Relaxed structures: MoAsI

Biaxial strain was applied to MoAsI in the (001) plane. Positive strain is tensile. Indices refer to the conventional cell of the ordered crystal (Pnma). The atoms and the rest of the lattice relaxed, so that the only stress is the imposed one.

MoAsI (Pnma), -1% biaxial strain in the (001) plane, relaxed in PBE+D3(BJ) (VASP):
{"group": "Pnma", "cell": {"a": 6.258, "b": 3.38, "c": 12.388}, "sites": [["As", "4c", 0.0665, 0.25, 0.9094], ["I", "4c", 0.0684, 0.75, 0.6693], ["Mo", "4c", 0.1894, 0.25, 0.506]]}

MoAsI (Pnma), -0.5% biaxial strain in the (001) plane, relaxed in PBE+D3(BJ) (VASP):
{"group": "Pnma", "cell": {"a": 6.289, "b": 3.397, "c": 12.357}, "sites": [["As", "4c", 0.0667, 0.25, 0.9101], ["I", "4c", 0.0682, 0.75, 0.669], ["Mo", "4c", 0.1897, 0.25, 0.506]]}

MoAsI (Pnma), +0.5% biaxial strain in the (001) plane, relaxed in PBE+D3(BJ) (VASP):
{"group": "Pnma", "cell": {"a": 6.352, "b": 3.431, "c": 12.292}, "sites": [["As", "4c", 0.067, 0.25, 0.9116], ["I", "4c", 0.0676, 0.75, 0.6685], ["Mo", "4c", 0.1903, 0.25, 0.5061]]}

MoAsI (Pnma), +1% biaxial strain in the (001) plane, relaxed in PBE+D3(BJ) (VASP):
{"group": "Pnma", "cell": {"a": 6.384, "b": 3.448, "c": 12.262}, "sites": [["As", "4c", 0.0672, 0.25, 0.9124], ["I", "4c", 0.0671, 0.75, 0.6683], ["Mo", "4c", 0.1906, 0.25, 0.5061]]}

MoAsI (Pnma), +1% biaxial strain in the (001) plane, other dimensions held, relaxed in PBE+D3(BJ) (VASP):
{"group": "Pnma", "cell": {"a": 6.384, "b": 3.448, "c": 12.325}, "sites": [["As", "4c", 0.0673, 0.25, 0.9128], ["I", "4c", 0.0669, 0.75, 0.6676], ["Mo", "4c", 0.1906, 0.25, 0.5061]]}
